Computed properties of AuSrH3 (Pm-3m)

AuSrH3 was modelled from LiBaH3 (Pm-3m) by replacing Ba by Sr, then replacing Li by Au.

Method
We optimised the atoms and lattice with plane-wave PBEsol in VASP, keeping the symmetry. For comparison we relaxed it with the machine-learned potential PET-OMat-S.

Computing times, on virtual CPUs of a shared server
Method | k-points | One run
PBEsol (VASP) | 9×9×9 | not given
SCAN (GPAW) | 9×9×9 | 56 s on 2 CPUs
PET-OMat-S | n/a | under 1 s on 1 CPU
One run is the wall time to compute the 5-atom cell from scratch, at fixed geometry with those k-points, plus any analysis of its bands, orbitals and charges, which differs between methods.

The density of states is a broadened average over interpolated bands, and can be 20% or more from the value at the Fermi level itself.

Structure
The crystal is cubic, Pm-3m (No. 221), with a = 3.910 Å. Its sites are H 3c (0, 1/2, 1/2); Au 1b (1/2, 1/2, 1/2); Sr 1a (0, 0, 0).

Properties
Property | PBEsol | PET-OMat-S
Formation energy (eV/atom) | −0.370 | −0.308
Volume per atom (Å³) | 11.95 | 12.47
Bulk modulus (GPa) | n/a | 73
Density of states at E_F (states/eV per atom) | 0.15 | n/a
Highest phonon at Γ (cm⁻¹) | 964 | 916

It has no band gap in PBEsol, and the states at the Fermi level are mainly Au d and Sr d.

Stability
At 0 K, PBEsol finds no imaginary vibration at the zone centre, though PET-OMat-S finds it unstable, with imaginary vibration in a supercell of 40 atoms (down to 525i cm⁻¹).